Relaxed structures: TiCoPtAl

In TiCoPtAl, a fraction x of the Ti atoms was replaced by Nb. Every composition used one cell of 8 atoms with 2 of these sites, and the atoms and the lattice relaxed.

TiCoPtAl (I-4m2), relaxed in PBEsol:
{"group": "I-4m2", "cell": {"a": 3.903, "c": 7.031}, "sites": [["Al", "2b", 0, 0, 0.5], ["Co", "2c", 0, 0.5, 0.25], ["Pt", "2d", 0, 0.5, 0.75], ["Ti", "2a", 0, 0, 0]]}

TiCoPtAl (started in I-4m2), relaxed in HISS:
{"group": "F222", "cell": {"a": 5.591, "b": 5.591, "c": 6.849}, "sites": [["Al", "4b", 0, 0, 0.5], ["Co", "4c", 0.25, 0.25, 0.25], ["Pt", "4d", 0.25, 0.25, 0.75], ["Ti", "4a", 0, 0, 0]]}

NbCoPtAl (F222), spin-polarized, relaxed in PBEsol (doubtful):
{"group": "F222", "cell": {"a": 5.641, "b": 5.643, "c": 7.148}, "sites": [["Al", "4b", 0, 0, 0.5], ["Co", "4c", 0.25, 0.25, 0.25], ["Nb", "4a", 0, 0, 0], ["Pt", "4d", 0.25, 0.25, 0.75]]}

NbCoPtAl (F222), spin-polarized, relaxed in r2SCAN:
{"group": "F222", "cell": {"a": 5.789, "b": 5.79, "c": 6.982}, "sites": [["Al", "4b", 0, 0, 0.5], ["Co", "4d", 0.25, 0.25, 0.75], ["Nb", "4a", 0, 0, 0], ["Pt", "4c", 0.25, 0.25, 0.25]]}
